Relaxed structures: Ga2AlSb3

Films of Ga2AlSb3 with (100) faces were cut to different thicknesses. Each has the bulk's composition, and bare surfaces. Indices refer to the conventional cell of the ordered crystal (Cmc21). On the hexagonal axes of the simpler crystal in which Al and Ga aren't told apart, (100) is of the type {11-20}. The in-plane lattice was held at the bulk's, and all atoms relaxed.

Ga2AlSb3 (Cmc21), relaxed in HSE06:
{"group": "Cmc2_1", "cell": {"a": 13.006, "b": 7.508, "c": 7.141}, "sites": [["Al", "4a", 0, 0.1668, 0.0004], ["Ga", "8b", 0.1669, 0.3336, 0.5005], ["Sb", "4a", 0, 0.1679, 0.3752], ["Sb", "8b", 0.1672, 0.3338, 0.8741]]}

The (100) surface of Ga2AlSb3 (Cmc21), 6.5 Å film, relaxed in HSE06:
12
Lattice="7.5079 0 0 0 7.1412 0 0 0 17.3405" pbc="T T F"
Sb 6.103 2.645 6.269
Sb 1.405 6.216 6.269
Ga 6.636 0.171 6.954
Ga 0.872 3.741 6.954
Sb 2.544 2.556 8.67
Al 5.135 3.415 8.67
Sb 4.964 6.126 8.67
Al 2.373 6.985 8.67
Ga 6.636 0.171 10.386
Ga 0.872 3.741 10.386
Sb 6.103 2.645 11.072
Sb 1.405 6.216 11.072

The (100) surface of Ga2AlSb3 (Cmc21), 6.5 Å film, relaxed in PBEsol:
12
Lattice="7.4765 0 0 0 7.1143 0 0 0 17.3405" pbc="T T F"
Sb 6.09 2.634 6.264
Sb 1.386 6.192 6.264
Ga 6.607 0.175 6.989
Ga 0.869 3.732 6.989
Sb 2.556 2.541 8.67
Al 5.152 3.399 8.67
Sb 4.921 6.098 8.67
Al 2.324 6.956 8.67
Ga 6.607 0.175 10.352
Ga 0.869 3.732 10.352
Sb 6.09 2.634 11.077
Sb 1.386 6.192 11.077

The (100) surface of Ga2AlSb3 (Cmc21), 6.5 Å film, relaxed in r2SCAN:
12
Lattice="7.5026 0 0 0 7.1458 0 0 0 17.3405" pbc="T T F"
Sb 6.108 2.643 6.269
Sb 1.394 6.215 6.269
Ga 6.63 0.172 6.96
Ga 0.873 3.745 6.96
Sb 2.543 2.559 8.67
Al 5.136 3.422 8.67
Sb 4.959 6.132 8.67
Al 2.366 6.995 8.67
Ga 6.63 0.172 10.381
Ga 0.873 3.745 10.381
Sb 6.108 2.643 11.072
Sb 1.394 6.215 11.072

The (100) surface of Ga2AlSb3 (Cmc21), 13.0 Å film, relaxed in HSE06:
24
Lattice="7.5079 0 0 0 7.1412 0 0 0 23.8172" pbc="T T F"
Sb 6.14 2.686 6.255
Sb 1.368 6.257 6.255
Ga 6.65 0.24 7.03
Ga 0.858 3.81 7.03
Al 5.064 3.5 8.564
Al 2.444 7.071 8.564
Sb 2.531 2.616 8.681
Sb 4.977 6.186 8.681
Sb 6.262 2.617 10.795
Sb 1.246 6.187 10.795
Ga 1.26 3.514 10.861
Ga 6.248 7.085 10.861
Sb 2.508 2.617 13.022
Ga 5.014 3.514 12.956
Sb 5 6.187 13.022
Ga 2.494 7.085 12.956
Sb 6.285 2.616 15.136
Sb 1.223 6.186 15.136
Al 1.31 3.5 15.253
Al 6.197 7.071 15.253
Ga 2.896 0.24 16.787
Ga 4.612 3.81 16.787
Sb 2.386 2.686 17.562
Sb 5.122 6.257 17.562

The (100) surface of Ga2AlSb3 (Cmc21), 13.0 Å film, relaxed in PBEsol:
24
Lattice="7.4765 0 0 0 7.1143 0 0 0 23.8172" pbc="T T F"
Sb 6.125 2.674 6.265
Sb 1.351 6.231 6.265
Ga 6.628 0.247 7.075
Ga 0.849 3.804 7.075
Al 5.061 3.488 8.575
Al 2.416 7.045 8.575
Sb 2.529 2.608 8.699
Sb 4.947 6.165 8.699
Sb 6.246 2.601 10.802
Sb 1.231 6.158 10.802
Ga 1.261 3.498 10.868
Ga 6.216 7.055 10.868
Ga 4.999 3.498 12.949
Ga 2.478 7.055 12.949
Sb 2.507 2.601 13.016
Sb 4.969 6.158 13.016
Sb 6.267 2.608 15.119
Sb 1.209 6.165 15.119
Al 1.323 3.488 15.243
Al 6.154 7.045 15.243
Ga 2.89 0.247 16.743
Ga 4.587 3.804 16.743
Sb 2.387 2.674 17.552
Sb 5.09 6.231 17.552

The (100) surface of Ga2AlSb3 (Cmc21), 13.0 Å film, relaxed in r2SCAN:
24
Lattice="7.5026 0 0 0 7.1458 0 0 0 23.8172" pbc="T T F"
Sb 6.144 2.683 6.26
Sb 1.359 6.256 6.26
Ga 6.644 0.24 7.032
Ga 0.859 3.813 7.032
Al 5.064 3.507 8.569
Al 2.439 7.08 8.569
Sb 2.528 2.62 8.68
Sb 4.974 6.193 8.68
Sb 6.261 2.616 10.801
Sb 1.242 6.189 10.801
Ga 1.26 3.518 10.861
Ga 6.243 7.091 10.861
Sb 2.509 2.616 13.017
Ga 5.011 3.518 12.956
Sb 4.993 6.189 13.017
Ga 2.492 7.091 12.956
Sb 6.28 2.62 15.137
Sb 1.223 6.193 15.137
Al 1.312 3.507 15.248
Al 6.19 7.08 15.248
Ga 2.893 0.24 16.785
Ga 4.61 3.813 16.785
Sb 2.393 2.683 17.557
Sb 5.11 6.256 17.557

The (100) surface of Ga2AlSb3 (Cmc21), 19.4 Å film, relaxed in HSE06:
36
Lattice="7.5079 0 0 0 7.1412 0 0 0 30.2939" pbc="T T F"
Sb 6.136 2.704 6.248
Sb 1.372 6.275 6.248
Ga 6.651 0.257 7.013
Ga 0.857 3.828 7.013
Al 5.065 3.516 8.561
Al 2.443 7.087 8.561
Sb 2.531 2.632 8.661
Sb 4.977 6.203 8.661
Sb 6.256 2.636 10.798
Ga 1.253 3.534 10.832
Sb 1.252 6.207 10.798
Ga 6.255 7.104 10.832
Sb 2.512 2.634 12.983
Ga 5.009 3.537 12.966
Sb 4.996 6.205 12.983
Ga 2.499 7.108 12.966
Sb 6.246 2.647 15.147
Al 1.249 3.542 15.147
Sb 1.261 6.217 15.147
Al 6.259 7.113 15.147
Sb 2.512 2.634 17.311
Ga 5.009 3.537 17.328
Sb 4.996 6.205 17.311
Ga 2.499 7.108 17.328
Sb 6.256 2.636 19.496
Ga 1.253 3.534 19.461
Sb 1.252 6.207 19.496
Ga 6.255 7.104 19.461
Sb 2.531 2.632 21.633
Sb 4.977 6.203 21.633
Al 5.065 3.516 21.732
Al 2.443 7.087 21.732
Ga 6.651 0.257 23.281
Ga 0.857 3.828 23.281
Sb 6.136 2.704 24.046
Sb 1.372 6.275 24.046

The (100) surface of Ga2AlSb3 (Cmc21), 19.4 Å film, relaxed in PBEsol:
36
Lattice="7.4765 0 0 0 7.1143 0 0 0 30.2939" pbc="T T F"
Sb 6.119 2.692 6.274
Sb 1.358 6.249 6.274
Ga 6.631 0.265 7.072
Ga 0.845 3.822 7.072
Al 5.061 3.502 8.588
Al 2.416 7.059 8.588
Sb 2.527 2.624 8.691
Sb 4.949 6.181 8.691
Sb 6.237 2.621 10.821
Sb 1.239 6.178 10.821
Ga 1.251 3.518 10.851
Ga 6.225 7.075 10.851
Sb 2.508 2.62 12.989
Ga 4.99 3.524 12.972
Sb 4.969 6.178 12.989
Ga 2.487 7.081 12.972
Sb 6.215 2.642 15.147
Al 1.245 3.53 15.147
Sb 1.261 6.199 15.147
Al 6.231 7.087 15.147
Sb 2.508 2.62 17.305
Ga 4.99 3.524 17.322
Sb 4.969 6.178 17.305
Ga 2.487 7.081 17.322
Ga 1.251 3.518 19.443
Ga 6.225 7.075 19.443
Sb 6.237 2.621 19.473
Sb 1.239 6.178 19.473
Sb 2.527 2.624 21.603
Sb 4.949 6.181 21.603
Al 5.061 3.502 21.706
Al 2.416 7.059 21.706
Ga 6.631 0.265 23.222
Ga 0.845 3.822 23.222
Sb 6.119 2.692 24.02
Sb 1.358 6.249 24.02

The (100) surface of Ga2AlSb3 (Cmc21), 19.4 Å film, relaxed in r2SCAN:
36
Lattice="7.5026 0 0 0 7.1458 0 0 0 30.2939" pbc="T T F"
Sb 6.14 2.701 6.255
Sb 1.363 6.274 6.255
Ga 6.646 0.257 7.019
Ga 0.857 3.83 7.019
Al 5.064 3.522 8.568
Al 2.439 7.095 8.568
Sb 2.527 2.636 8.663
Sb 4.975 6.209 8.663
Sb 6.254 2.636 10.805
Ga 1.252 3.537 10.836
Sb 1.248 6.209 10.805
Ga 6.25 7.11 10.836
Sb 2.513 2.633 12.981
Ga 5.005 3.54 12.967
Sb 4.99 6.206 12.981
Ga 2.497 7.113 12.967
Sb 6.239 2.651 15.147
Al 1.25 3.547 15.147
Sb 1.264 6.224 15.147
Al 6.253 7.12 15.147
Sb 2.513 2.633 17.312
Ga 5.005 3.54 17.327
Sb 4.99 6.206 17.312
Ga 2.497 7.113 17.327
Sb 6.254 2.636 19.489
Ga 1.252 3.537 19.458
Sb 1.248 6.209 19.489
Ga 6.25 7.11 19.458
Sb 2.527 2.636 21.631
Sb 4.975 6.209 21.631
Al 5.064 3.522 21.726
Al 2.439 7.095 21.726
Ga 6.646 0.257 23.275
Ga 0.857 3.83 23.275
Sb 6.14 2.701 24.039
Sb 1.363 6.274 24.039
